Relaxed structures: Ti2MoC2Si

In Ti2MoC2Si, one C atom in 16 (next to 3 Mo and 3 Ti) was replaced by B, N or P. All runs used one cell of 48 atoms, in which the atoms and the lattice relaxed.

Ti2MoC2Si (P-6m2), relaxed in PBEsol:
{"group": "P-6m2", "cell": {"a": 3.043, "c": 17.433}, "sites": [["C", "2h", "1/3", "2/3", 0.1765], ["C", "2i", "2/3", "1/3", 0.3211], ["Mo", "2i", "2/3", "1/3", 0.1105], ["Si", "1a", 0, 0, 0], ["Si", "1b", 0, 0, 0.5], ["Ti", "2g", 0, 0, 0.2473], ["Ti", "2h", "1/3", "2/3", 0.3847]]}

Ti2MoC2Si (P-6m2), relaxed in r2SCAN+D3(BJ)-ATM:
{"group": "P-6m2", "cell": {"a": 3.062, "c": 17.41}, "sites": [["C", "2h", "1/3", "2/3", 0.1756], ["C", "2i", "2/3", "1/3", 0.3211], ["Mo", "2i", "2/3", "1/3", 0.109], ["Si", "1a", 0, 0, 0], ["Si", "1b", 0, 0, 0.5], ["Ti", "2g", 0, 0, 0.2465], ["Ti", "2h", "1/3", "2/3", 0.3849]]}

B substituting for C (next to 3 Mo and 3 Ti) in Ti2MoC2Si (P-6m2), 1 in 16, relaxed in r2SCAN:
{"group": "P3m1", "cell": {"a": 6.158, "c": 17.419}, "sites": [["B", "1a", 0, 0, 0.1725], ["C", "1a", 0, 0, 0.8261], ["C", "1c", "2/3", "1/3", 0.3212], ["C", "1c", "2/3", "1/3", 0.679], ["C", "3d", 0.0052, 0.5026, 0.8248], ["C", "3d", 0.0052, 0.5026, 0.1749], ["C", "3d", 0.1664, 0.3329, 0.6793], ["C", "3d", 0.167, 0.334, 0.3214], ["Mo", "1c", "2/3", "1/3", 0.1145], ["Mo", "1c", "2/3", "1/3", 0.8848], ["Mo", "3d", 0.1665, 0.333, 0.8933], ["Mo", "3d", 0.1687, 0.3373, 0.105], ["Si", "1b", "1/3", "2/3", 0.5004], ["Si", "1b", "1/3", "2/3", 0.9997], ["Si", "3d", 0.3328, 0.1664, 0.5002], ["Si", "3d", 0.3664, 0.1832, 0.9996], ["Ti", "1a", 0, 0, 0.3843], ["Ti", "1a", 0, 0, 0.6157], ["Ti", "1b", "1/3", "2/3", 0.2456], ["Ti", "1b", "1/3", "2/3", 0.7544], ["Ti", "3d", 0.0002, 0.5001, 0.6159], ["Ti", "3d", 0.001, 0.5005, 0.385], ["Ti", "3d", 0.3312, 0.1656, 0.7539], ["Ti", "3d", 0.3359, 0.1679, 0.2473]]}

B substituting for C (next to 3 Mo and 3 Ti) in Ti2MoC2Si (P-6m2), 1 in 16, relaxed in PBEsol:
{"group": "P3m1", "cell": {"a": 6.101, "c": 17.4}, "sites": [["B", "1a", 0, 0, 0.1746], ["C", "1a", 0, 0, 0.8245], ["C", "1c", "2/3", "1/3", 0.3212], ["C", "1c", "2/3", "1/3", 0.6792], ["C", "3d", 0.001, 0.5005, 0.1758], ["C", "3d", 0.001, 0.5005, 0.8239], ["C", "3d", 0.1667, 0.3333, 0.6793], ["C", "3d", 0.1671, 0.3342, 0.3212], ["Mo", "1c", "2/3", "1/3", 0.1109], ["Mo", "1c", "2/3", "1/3", 0.8887], ["Mo", "3d", 0.1671, 0.3343, 0.8904], ["Mo", "3d", 0.1695, 0.3389, 0.1078], ["Si", "1b", "1/3", "2/3", 0.5005], ["Si", "1b", "1/3", "2/3", 0.9996], ["Si", "3d", 0.3321, 0.166, 0.5002], ["Si", "3d", 0.3393, 0.1696, 0.9997], ["Ti", "1a", 0, 0, 0.384], ["Ti", "1a", 0, 0, 0.616], ["Ti", "1b", "1/3", "2/3", 0.2467], ["Ti", "1b", "1/3", "2/3", 0.7532], ["Ti", "3d", 0.0008, 0.5004, 0.3852], ["Ti", "3d", 0.333, 0.1665, 0.7532], ["Ti", "3d", 0.338, 0.169, 0.248], ["Ti", "3d", 0.5, 0, 0.6157]]}

B substituting for C (next to 3 Mo and 3 Ti) in Ti2MoC2Si (P-6m2), 1 in 16, relaxed in r2SCAN+D3(BJ)-ATM:
{"group": "P3m1", "cell": {"a": 6.139, "c": 17.383}, "sites": [["B", "1a", 0, 0, 0.1725], ["C", "1a", 0, 0, 0.826], ["C", "1c", "2/3", "1/3", 0.3213], ["C", "1c", "2/3", "1/3", 0.679], ["C", "3d", 0.0054, 0.5027, 0.175], ["C", "3d", 0.0055, 0.5027, 0.8246], ["C", "3d", 0.1664, 0.3329, 0.6792], ["C", "3d", 0.167, 0.334, 0.3215], ["Mo", "1c", "2/3", "1/3", 0.1148], ["Mo", "1c", "2/3", "1/3", 0.8846], ["Mo", "3d", 0.1665, 0.3329, 0.8935], ["Mo", "3d", 0.1687, 0.3375, 0.1049], ["Si", "1b", "1/3", "2/3", 0.5005], ["Si", "1b", "1/3", "2/3", 0.9997], ["Si", "3d", 0.3328, 0.1664, 0.5002], ["Si", "3d", 0.3683, 0.1842, 0.9996], ["Ti", "1a", 0, 0, 0.3846], ["Ti", "1a", 0, 0, 0.6154], ["Ti", "1b", "1/3", "2/3", 0.2458], ["Ti", "1b", "1/3", "2/3", 0.7542], ["Ti", "3d", 0.0002, 0.5001, 0.6155], ["Ti", "3d", 0.001, 0.5005, 0.3853], ["Ti", "3d", 0.3311, 0.1656, 0.7537], ["Ti", "3d", 0.3357, 0.1678, 0.2475]]}

N substituting for C (next to 3 Mo and 3 Ti) in Ti2MoC2Si (P-6m2), 1 in 16, relaxed in r2SCAN:
{"group": "P3m1", "cell": {"a": 6.142, "c": 17.432}, "sites": [["C", "1a", 0, 0, 0.8251], ["C", "1c", "2/3", "1/3", 0.3208], ["C", "1c", "2/3", "1/3", 0.679], ["C", "3d", 0.1661, 0.3323, 0.3203], ["C", "3d", 0.1668, 0.3336, 0.679], ["C", "3d", 0.501, 0.002, 0.1759], ["C", "3d", 0.501, 0.002, 0.8247], ["Mo", "1c", "2/3", "1/3", 0.108], ["Mo", "1c", "2/3", "1/3", 0.8927], ["Mo", "3d", 0.1681, 0.3362, 0.8908], ["Mo", "3d", 0.1737, 0.3474, 0.1088], ["N", "1a", 0, 0, 0.1763], ["Si", "1b", "1/3", "2/3", 0.0004], ["Si", "1b", "1/3", "2/3", 0.4997], ["Si", "3d", 0.3236, 0.1618, 0.0001], ["Si", "3d", 0.3334, 0.1667, 0.4999], ["Ti", "1a", 0, 0, 0.3847], ["Ti", "1a", 0, 0, 0.6154], ["Ti", "1b", "1/3", "2/3", 0.2477], ["Ti", "1b", "1/3", "2/3", 0.7535], ["Ti", "3d", 0.3324, 0.1662, 0.2454], ["Ti", "3d", 0.3335, 0.1668, 0.754], ["Ti", "3d", 0.5001, 0.0002, 0.6154], ["Ti", "3d", 0.5003, 0.0006, 0.3845]]}

N substituting for C (next to 3 Mo and 3 Ti) in Ti2MoC2Si (P-6m2), 1 in 16, relaxed in PBEsol:
{"group": "P3m1", "cell": {"a": 6.075, "c": 17.465}, "sites": [["C", "1a", 0, 0, 0.8232], ["C", "1c", "2/3", "1/3", 0.3209], ["C", "1c", "2/3", "1/3", 0.6787], ["C", "3d", 0.1661, 0.3323, 0.3208], ["C", "3d", 0.1667, 0.3334, 0.6787], ["C", "3d", 0.5, 0.0001, 0.8232], ["C", "3d", 0.5, 0.0001, 0.1771], ["Mo", "1c", "2/3", "1/3", 0.1117], ["Mo", "1c", "2/3", "1/3", 0.8888], ["Mo", "3d", 0.1665, 0.333, 0.8892], ["Mo", "3d", 0.1682, 0.3364, 0.1112], ["N", "1a", 0, 0, 0.1775], ["Si", "1b", "1/3", "2/3", 0.0005], ["Si", "1b", "1/3", "2/3", 0.4998], ["Si", "3d", 0.3339, 0.167, 0.4999], ["Si", "3d", 0.3339, 0.167, 0], ["Ti", "1a", 0, 0, 0.3851], ["Ti", "1a", 0, 0, 0.6148], ["Ti", "1b", "1/3", "2/3", 0.248], ["Ti", "1b", "1/3", "2/3", 0.7525], ["Ti", "3d", 0.3325, 0.1662, 0.2474], ["Ti", "3d", 0.3331, 0.1666, 0.7523], ["Ti", "3d", 0.5, 0, 0.615], ["Ti", "3d", 0.5001, 0.0002, 0.3847]]}

N substituting for C (next to 3 Mo and 3 Ti) in Ti2MoC2Si (P-6m2), 1 in 16, relaxed in r2SCAN+D3(BJ)-ATM:
{"group": "P3m1", "cell": {"a": 6.122, "c": 17.396}, "sites": [["C", "1a", 0, 0, 0.8248], ["C", "1c", "2/3", "1/3", 0.3209], ["C", "1c", "2/3", "1/3", 0.6789], ["C", "3d", 0.1661, 0.3323, 0.3205], ["C", "3d", 0.1668, 0.3336, 0.6789], ["C", "3d", 0.501, 0.0019, 0.1761], ["C", "3d", 0.501, 0.002, 0.8245], ["Mo", "1c", "2/3", "1/3", 0.1081], ["Mo", "1c", "2/3", "1/3", 0.8927], ["Mo", "3d", 0.1682, 0.3364, 0.8909], ["Mo", "3d", 0.1736, 0.3471, 0.1088], ["N", "1a", 0, 0, 0.1765], ["Si", "1b", "1/3", "2/3", 0.0003], ["Si", "1b", "1/3", "2/3", 0.4997], ["Si", "3d", 0.324, 0.162, 0.0001], ["Si", "3d", 0.3334, 0.1667, 0.4999], ["Ti", "1a", 0, 0, 0.3851], ["Ti", "1a", 0, 0, 0.615], ["Ti", "1b", "1/3", "2/3", 0.2479], ["Ti", "1b", "1/3", "2/3", 0.7533], ["Ti", "3d", 0.3324, 0.1662, 0.2457], ["Ti", "3d", 0.3335, 0.1667, 0.7538], ["Ti", "3d", 0.5001, 0.0002, 0.615], ["Ti", "3d", 0.5003, 0.0006, 0.3848]]}

P substituting for C (next to 3 Mo and 3 Ti) in Ti2MoC2Si (P-6m2), 1 in 16, relaxed in r2SCAN:
{"group": "P3m1", "cell": {"a": 6.184, "c": 17.573}, "sites": [["C", "1a", 0, 0, 0.8245], ["C", "1c", "2/3", "1/3", 0.3251], ["C", "1c", "2/3", "1/3", 0.6783], ["C", "3d", 0.0042, 0.5021, 0.1764], ["C", "3d", 0.0045, 0.5022, 0.8228], ["C", "3d", 0.1666, 0.3332, 0.679], ["C", "3d", 0.1669, 0.3339, 0.3232], ["Mo", "1c", "2/3", "1/3", 0.1149], ["Mo", "1c", "2/3", "1/3", 0.882], ["Mo", "3d", 0.1673, 0.3346, 0.8904], ["Mo", "3d", 0.1865, 0.373, 0.1012], ["P", "1a", 0, 0, 0.1681], ["Si", "1b", "1/3", "2/3", 0.502], ["Si", "1b", "1/3", "2/3", 0.9914], ["Si", "3d", 0.3304, 0.1652, 0.5017], ["Si", "3d", 0.3749, 0.1874, 0.9971], ["Ti", "1a", 0, 0, 0.3869], ["Ti", "1a", 0, 0, 0.6165], ["Ti", "1b", "1/3", "2/3", 0.2494], ["Ti", "1b", "1/3", "2/3", 0.7531], ["Ti", "3d", 0.0002, 0.5001, 0.6162], ["Ti", "3d", 0.0029, 0.5015, 0.3888], ["Ti", "3d", 0.3311, 0.1655, 0.7529], ["Ti", "3d", 0.3457, 0.1729, 0.2531]]}

P substituting for C (next to 3 Mo and 3 Ti) in Ti2MoC2Si (P-6m2), 1 in 16, relaxed in PBEsol:
{"group": "P3m1", "cell": {"a": 6.126, "c": 17.541}, "sites": [["C", "1a", 0, 0, 0.8235], ["C", "1c", "2/3", "1/3", 0.3255], ["C", "1c", "2/3", "1/3", 0.6785], ["C", "3d", 0.0034, 0.5017, 0.1771], ["C", "3d", 0.0036, 0.5018, 0.8219], ["C", "3d", 0.1667, 0.3335, 0.679], ["C", "3d", 0.167, 0.3341, 0.3231], ["Mo", "1c", "2/3", "1/3", 0.1148], ["Mo", "1c", "2/3", "1/3", 0.8823], ["Mo", "3d", 0.1675, 0.335, 0.8887], ["Mo", "3d", 0.1854, 0.3709, 0.1024], ["P", "1a", 0, 0, 0.1702], ["Si", "1b", "1/3", "2/3", 0.5021], ["Si", "1b", "1/3", "2/3", 0.9916], ["Si", "3d", 0.3305, 0.1653, 0.5017], ["Si", "3d", 0.3667, 0.1833, 0.9971], ["Ti", "1a", 0, 0, 0.3868], ["Ti", "1a", 0, 0, 0.6165], ["Ti", "1b", "1/3", "2/3", 0.2498], ["Ti", "1b", "1/3", "2/3", 0.7521], ["Ti", "3d", 0.0031, 0.5015, 0.3888], ["Ti", "3d", 0.3316, 0.1658, 0.7522], ["Ti", "3d", 0.3466, 0.1733, 0.2539], ["Ti", "3d", 0.5, 0, 0.6161]]}

P substituting for C (next to 3 Mo and 3 Ti) in Ti2MoC2Si (P-6m2), 1 in 16, relaxed in r2SCAN+D3(BJ)-ATM:
{"group": "P3m1", "cell": {"a": 6.164, "c": 17.537}, "sites": [["C", "1a", 0, 0, 0.8242], ["C", "1c", "2/3", "1/3", 0.3253], ["C", "1c", "2/3", "1/3", 0.6782], ["C", "3d", 0.0042, 0.5021, 0.1766], ["C", "3d", 0.0045, 0.5023, 0.8226], ["C", "3d", 0.1666, 0.3333, 0.6788], ["C", "3d", 0.1669, 0.3339, 0.3233], ["Mo", "1c", "2/3", "1/3", 0.115], ["Mo", "1c", "2/3", "1/3", 0.882], ["Mo", "3d", 0.1671, 0.3343, 0.8904], ["Mo", "3d", 0.1862, 0.3724, 0.1011], ["P", "1a", 0, 0, 0.1685], ["Si", "1b", "1/3", "2/3", 0.502], ["Si", "1b", "1/3", "2/3", 0.9914], ["Si", "3d", 0.3304, 0.1652, 0.5017], ["Si", "3d", 0.3742, 0.1871, 0.9971], ["Ti", "1a", 0, 0, 0.3872], ["Ti", "1a", 0, 0, 0.6162], ["Ti", "1b", "1/3", "2/3", 0.2495], ["Ti", "1b", "1/3", "2/3", 0.7529], ["Ti", "3d", 0.0002, 0.5001, 0.6158], ["Ti", "3d", 0.0029, 0.5015, 0.3891], ["Ti", "3d", 0.3311, 0.1656, 0.7526], ["Ti", "3d", 0.3457, 0.1728, 0.2533]]}
